Relaxed structures: WSn3S4Se4

In WSn3S4Se4, every Sn atom was replaced by Ti, Hf or Pb. Each began in the structure of WSn3S4Se4, and the atoms and the lattice relaxed within its symmetry.

WSn3S4Se4 (R3m), relaxed in PBEsol (GPAW):
{"group": "R3m", "cell": {"a": 7.494, "c": 18.013}, "sites": [["S", "3a", 0, 0, 0.3767], ["S", "9b", 0.1809, 0.3618, 0.2143], ["Se", "3a", 0, 0, 0.8851], ["Se", "9b", 0.0065, 0.5033, 0.3666], ["Sn", "9b", 0.003, 0.5015, 0.125], ["W", "3a", 0, 0, 0.6203]]}

WTi3S4Se4 (R3m), relaxed in PBEsol (GPAW):
{"group": "R3m", "cell": {"a": 7.006, "c": 16.425}, "sites": [["S", "3a", 0, 0, 0.3738], ["S", "9b", 0.167, 0.3339, 0.209], ["Se", "3a", 0, 0, 0.8808], ["Se", "9b", 0.1744, 0.3488, 0.7064], ["Ti", "9b", 0.0123, 0.5062, 0.1262], ["W", "3a", 0, 0, 0.6207]]}

WHf3S4Se4 (R3m), relaxed in PBEsol (GPAW):
{"group": "R3m", "cell": {"a": 7.324, "c": 16.995}, "sites": [["Hf", "9b", 0.0077, 0.5038, 0.1259], ["S", "3a", 0, 0, 0.3737], ["S", "9b", 0.172, 0.344, 0.2117], ["Se", "3a", 0, 0, 0.8828], ["Se", "9b", 0.1709, 0.3418, 0.7028], ["W", "3a", 0, 0, 0.6221]]}

WPb3S4Se4 (R3m), unstable to distortion according to a learned potential, relaxed in PBEsol (GPAW):
{"group": "R3m", "cell": {"a": 7.703, "c": 21.037}, "sites": [["Pb", "9b", 0.1668, 0.3336, 0.2175], ["S", "3a", 0, 0, 0.6194], ["S", "9b", 0.0341, 0.5171, 0.1233], ["Se", "3a", 0, 0, 0.9968], ["Se", "9b", 0.1906, 0.3812, 0.9839], ["W", "3a", 0, 0, 0.4097]]}

WPb3S4Se4 (R3m), held on the lattice of WSn3S4Se4, relaxed in r2SCAN (VASP):
{"group": "R3m", "cell": {"a": 7.585, "c": 18.207}, "sites": [["Pb", "9b", 0.1687, 0.3373, 0.4567], ["S", "3a", 0, 0, 0.3744], ["S", "9b", 0.1795, 0.3591, 0.2199], ["Se", "3a", 0, 0, 0.8991], ["Se", "9b", 0.0007, 0.5004, 0.3606], ["W", "3a", 0, 0, 0.6148]]}

WPb3S4Se4 (R3m), held on the lattice of WSn3S4Se4, relaxed in PBEsol (GPAW):
{"group": "R3m", "cell": {"a": 7.494, "c": 18.013}, "sites": [["Pb", "9b", 0.1691, 0.3382, 0.456], ["S", "3a", 0, 0, 0.3735], ["S", "9b", 0.1772, 0.3544, 0.2188], ["Se", "3a", 0, 0, 0.921], ["Se", "9b", 0.1714, 0.3427, 0.6895], ["W", "3a", 0, 0, 0.6128]]}
